Trigonal SnWS2Se2 from first principles

This crystal was modelled from MoReS2Se2 (P3m1; itself made from MoS2 by substitution) by replacing Mo by Sn, then replacing Re by W.

How was it computed?
Structure relaxed by PBE+D3(BJ) in our DFT code.

Computing times, on virtual CPUs of a shared Intel Xeon (Granite Rapids) server
Method | k-points | One run
PBE+D3(BJ) (our DFT code) | 12×12×3 | 67 s on 1 CPU
r2SCAN (GPAW) | 12×12×3 | not given
One run is the wall time to compute the 6-atom cell from scratch, at fixed geometry with those k-points, plus any analysis of its bands, orbitals and charges, which differs between methods.

The density of states is a broadened average over interpolated bands, and can be 20% or more from the value at the Fermi level itself. The formation energy's elemental references include the S8 molecule.

Where are the atoms?
data_SnWS2Se2
_symmetry_space_group_name_H-M 'P3m1'
_symmetry_Int_Tables_number 156
_cell_length_a 3.425
_cell_length_b 3.425
_cell_length_c 12.347
_cell_angle_alpha 90
_cell_angle_beta 90
_cell_angle_gamma 120
loop_
_atom_site_label
_atom_site_fract_x
_atom_site_fract_y
_atom_site_fract_z
S1 0.3333 0.6667 0.6205
S2 0 0 0.3927
Se1 0.3333 0.6667 0.873
Se2 0 0 0.1129
Sn1 0.3333 0.6667 0.2615
W1 0 0 0.7394

What does the calculation predict?
Property | PBE+D3(BJ)
Formation energy (eV/atom) | −0.351
Volume per atom (Å³) | 20.91
Density of states at E_F (states/eV per atom) | 0.24

It has no band gap in PBE+D3(BJ).